Relaxed structures: Ru2IrCo4

Films of Ru2IrCo4 with (11-20) faces were cut to different thicknesses. Each has the bulk's composition, and bare surfaces. The in-plane lattice was held at the bulk's, and all atoms relaxed.

Ru2IrCo4 (R3m), spin-polarized, relaxed in r2SCAN (doubtful):
{"group": "R3m", "cell": {"a": 2.623, "c": 43.911}, "sites": [["Co", "3a", 0, 0, 0.285], ["Co", "3a", 0, 0, 0.4261], ["Co", "3a", 0, 0, 0.5733], ["Co", "3a", 0, 0, 0.7152], ["Ir", "3a", 0, 0, 0.1417], ["Ru", "3a", 0, 0, 0.8587], ["Ru", "3a", 0, 0, 0]]}

The (11-20) surface of Ru2IrCo4 (R3m), 3.9 Å film, spin-polarized, relaxed in PBEsol:
21
Lattice="14.4623 0.0001 0 -0.4658 4.4714 0 0 0 15.5956" pbc="T T F"
Ir 8.149 1.597 6.544
Ru -0.229 2.238 6.603
Ru 5.824 2.844 6.582
Co 10.384 0.333 6.674
Co 1.997 0.975 6.68
Co 11.998 3.5 6.68
Co 3.631 4.155 6.683
Ru 0.006 0.002 7.798
Ru 6.094 0.639 7.798
Co 12.233 1.27 7.798
Co 3.853 1.922 7.798
Co 10.145 2.594 7.798
Co 1.768 3.189 7.798
Ir 7.896 3.814 7.798
Co 10.384 0.333 8.921
Co 1.997 0.975 8.916
Co 11.998 3.5 8.915
Co 3.631 4.155 8.912
Ru -0.229 2.238 8.993
Ru 5.824 2.844 9.014
Ir 8.149 1.597 9.052

The (11-20) surface of Ru2IrCo4 (R3m), 3.9 Å film, spin-polarized, relaxed in r2SCAN (doubtful):
21
Lattice="14.7161 0.0107 0 -0.4708 4.5185 0 0 0 15.5956" pbc="T T F"
Ir 8.29 1.627 6.524
Ru 14.471 2.257 6.614
Ru 5.921 2.899 6.587
Co 10.546 0.409 6.679
Co 2.048 0.943 6.682
Co 12.193 3.578 6.69
Co 3.719 4.141 6.684
Ru 6.262 0.699 7.798
Co 12.407 1.331 7.798
Co 3.96 1.822 7.798
Co 10.277 2.727 7.798
Co 1.852 3.171 7.798
Ir 8.013 3.864 7.798
Ru -0.45 4.498 7.798
Co 10.546 0.409 8.916
Co 2.048 0.943 8.913
Co 12.193 3.578 8.905
Co 3.719 4.141 8.912
Ru 14.471 2.257 8.981
Ru 5.921 2.899 9.009
Ir 8.29 1.627 9.072

The (11-20) surface of Ru2IrCo4 (R3m), 5.2 Å film, spin-polarized, relaxed in PBEsol:
28
Lattice="14.4623 0.0001 0 -0.4658 4.4714 0 0 0 16.8934" pbc="T T F"
Ir 8.152 1.583 6.548
Ru -0.234 2.239 6.644
Ru 5.812 2.853 6.593
Co 10.411 0.329 6.736
Co 2.005 0.971 6.751
Co 11.998 3.503 6.754
Co 3.611 4.164 6.751
Ir 7.912 3.809 7.635
Ru 0.008 0.006 7.707
Ru 6.076 0.655 7.704
Co 12.245 1.272 7.771
Co 3.858 1.928 7.791
Co 10.139 2.552 7.781
Co 1.752 3.201 7.764
Co 10.372 0.317 9.112
Co 1.985 0.965 9.13
Co 12.012 3.507 9.122
Co 3.625 4.164 9.103
Ru -0.225 2.241 9.186
Ru 5.844 2.891 9.19
Ir 8.145 1.573 9.258
Co 12.231 1.267 10.14
Co 3.844 1.929 10.143
Co 1.772 3.207 10.142
Ru -0.001 0.003 10.25
Co 10.178 2.565 10.158
Ru 6.045 0.618 10.3
Ir 7.919 3.819 10.345

The (11-20) surface of Ru2IrCo4 (R3m), 6.5 Å film, spin-polarized, relaxed in PBEsol:
35
Lattice="14.4623 0.0001 0 -0.4658 4.4714 0 0 0 18.1913" pbc="T T F"
Ir 8.186 1.593 6.529
Ru -0.229 2.238 6.634
Ru 5.782 2.856 6.563
Co 10.419 0.329 6.737
Co 11.995 3.505 6.746
Co 2.014 0.979 6.751
Co 3.591 4.151 6.755
Ru 0.009 0.004 7.708
Ru 6.066 0.649 7.697
Ir 7.902 3.81 7.679
Co 12.244 1.264 7.831
Co 3.85 1.932 7.84
Co 10.164 2.565 7.823
Co 1.752 3.201 7.835
Co 10.384 0.288 9.096
Co 1.984 0.971 9.096
Ir 8.147 1.583 9.096
Ru -0.228 2.233 9.096
Ru 5.836 2.887 9.096
Co 12.004 3.494 9.096
Co 3.632 4.173 9.096
Co 12.244 1.264 10.36
Co 3.85 1.932 10.351
Co 10.164 2.565 10.369
Co 1.752 3.201 10.356
Ru 0.009 0.004 10.483
Ru 6.066 0.649 10.494
Ir 7.902 3.81 10.512
Co 2.014 0.979 11.44
Co 11.995 3.505 11.446
Co 3.591 4.151 11.436
Co 10.419 0.329 11.454
Ru -0.229 2.238 11.557
Ru 5.782 2.856 11.628
Ir 8.186 1.593 11.662

The (11-20) surface of Ru2IrCo4 (R3m), 6.5 Å film, spin-polarized, relaxed in r2SCAN (doubtful):
35
Lattice="14.7161 0.0107 0 -0.4708 4.5185 0 0 0 18.1913" pbc="T T F"
Ir 8.314 1.628 6.527
Ru 5.919 2.906 6.548
Ru 14.473 2.252 6.565
Co 10.588 0.366 6.739
Co 2.048 0.996 6.758
Co 12.2 3.524 6.763
Co 3.658 4.199 6.763
Ru 6.188 0.669 7.656
Ir 8.032 3.874 7.652
Ru -0.459 4.504 7.702
Co 12.441 1.311 7.835
Co 3.94 1.93 7.848
Co 10.309 2.641 7.811
Co 1.813 3.188 7.838
Co 10.589 0.299 9.096
Co 2.039 0.926 9.096
Ir 8.305 1.623 9.096
Ru -0.227 2.253 9.096
Ru 5.92 2.932 9.096
Co 12.219 3.562 9.096
Co 3.688 4.202 9.096
Co 3.94 1.93 10.344
Co 12.441 1.311 10.356
Co 10.309 2.641 10.38
Co 1.813 3.188 10.354
Ru 6.188 0.669 10.536
Ir 8.032 3.874 10.539
Ru -0.459 4.504 10.489
Co 2.048 0.996 11.433
Co 12.2 3.524 11.428
Co 3.658 4.199 11.429
Co 10.588 0.366 11.453
Ru 14.473 2.252 11.627
Ru 5.919 2.906 11.644
Ir 8.314 1.628 11.664
